Relaxed structures: V5Pt

In V5Pt, every V atom was replaced by Ti, Mn or Nb. Each began in the structure of V5Pt, and the atoms and the lattice relaxed within its symmetry.

V5Pt (C2/m), relaxed in PBEsol (our DFT code):
{"group": "C2/m", "cell": {"a": 9.32, "b": 3.038, "c": 5.887, "beta": 108.38}, "sites": [["Pt", "2c", 0, 0, 0.5], ["V", "2a", 0, 0, 0], ["V", "4i", 0.1679, 0.5, 0.8431], ["V", "4i", 0.1733, 0.5, 0.3282]]}

V5Pt (C2/m), relaxed in OFR2 (VASP):
{"group": "C2/m", "cell": {"a": 9.355, "b": 3.049, "c": 5.901, "beta": 108.49}, "sites": [["Pt", "2c", 0, 0, 0.5], ["V", "2a", 0, 0, 0], ["V", "4i", 0.1679, 0.5, 0.8425], ["V", "4i", 0.1727, 0.5, 0.3288]]}

V5Pt (C2/m), relaxed in HSE06 (our DFT code):
{"group": "C2/m", "cell": {"a": 9.366, "b": 3.034, "c": 5.894, "beta": 108.55}, "sites": [["Pt", "2c", 0, 0, 0.5], ["V", "2a", 0, 0, 0], ["V", "4i", 0.1674, 0.5, 0.8433], ["V", "4i", 0.1733, 0.5, 0.3292]]}

V5Pt (C2/m), relaxed in WC (SIESTA):
{"group": "C2/m", "cell": {"a": 9.357, "b": 3.056, "c": 5.91, "beta": 108.47}, "sites": [["Pt", "2c", 0, 0, 0.5], ["V", "2a", 0, 0, 0], ["V", "4i", 0.1681, 0.5, 0.8429], ["V", "4i", 0.1731, 0.5, 0.3282]]}

Ti5Pt (C2/m), relaxed in r2SCAN (our DFT code):
{"group": "C2/m", "cell": {"a": 10.095, "b": 3.135, "c": 6.598, "beta": 109.68}, "sites": [["Pt", "2c", 0, 0, 0.5], ["Ti", "2a", 0, 0, 0], ["Ti", "4i", 0.1589, 0.5, 0.3436], ["Ti", "4i", 0.17, 0.5, 0.8262]]}

Nb5Pt (C2/m), relaxed in PBEsol (our DFT code):
{"group": "C2/m", "cell": {"a": 10.104, "b": 3.355, "c": 6.369, "beta": 108.29}, "sites": [["Nb", "2a", 0, 0, 0], ["Nb", "4i", 0.1633, 0.5, 0.8338], ["Nb", "4i", 0.1707, 0.5, 0.3324], ["Pt", "2c", 0, 0, 0.5]]}

Nb5Pt (C2/m), relaxed in OFR2 (VASP):
{"group": "C2/m", "cell": {"a": 10.137, "b": 3.36, "c": 6.38, "beta": 108.35}, "sites": [["Nb", "2a", 0, 0, 0], ["Nb", "4i", 0.1634, 0.5, 0.8337], ["Nb", "4i", 0.1704, 0.5, 0.3325], ["Pt", "2c", 0, 0, 0.5]]}

Nb5Pt (C2/m), relaxed in HSE06 (our DFT code):
{"group": "C2/m", "cell": {"a": 10.197, "b": 3.356, "c": 6.403, "beta": 108.54}, "sites": [["Nb", "2a", 0, 0, 0], ["Nb", "4i", 0.1635, 0.5, 0.8347], ["Nb", "4i", 0.1707, 0.5, 0.3324], ["Pt", "2c", 0, 0, 0.5]]}

Nb5Pt (C2/m), relaxed in WC (SIESTA):
{"group": "C2/m", "cell": {"a": 10.138, "b": 3.362, "c": 6.391, "beta": 108.32}, "sites": [["Nb", "2a", 0, 0, 0], ["Nb", "4i", 0.1633, 0.5, 0.8336], ["Nb", "4i", 0.1705, 0.5, 0.3325], ["Pt", "2c", 0, 0, 0.5]]}

Ti5Pt (C2/m), held on the lattice of V5Pt, relaxed in PBEsol (our DFT code):
{"group": "C2/m", "cell": {"a": 9.32, "b": 3.038, "c": 5.887, "beta": 108.39}, "sites": [["Pt", "2c", 0, 0, 0.5], ["Ti", "2a", 0, 0, 0], ["Ti", "4i", 0.1672, 0.5, 0.3354], ["Ti", "4i", 0.1675, 0.5, 0.8346]]}

Ti5Pt (C2/m), held on the lattice of V5Pt, relaxed in r2SCAN (our DFT code):
{"group": "C2/m", "cell": {"a": 9.393, "b": 3.058, "c": 5.923, "beta": 108.51}, "sites": [["Pt", "2c", 0, 0, 0.5], ["Ti", "2a", 0, 0, 0], ["Ti", "4i", 0.1654, 0.5, 0.3367], ["Ti", "4i", 0.1681, 0.5, 0.8331]]}
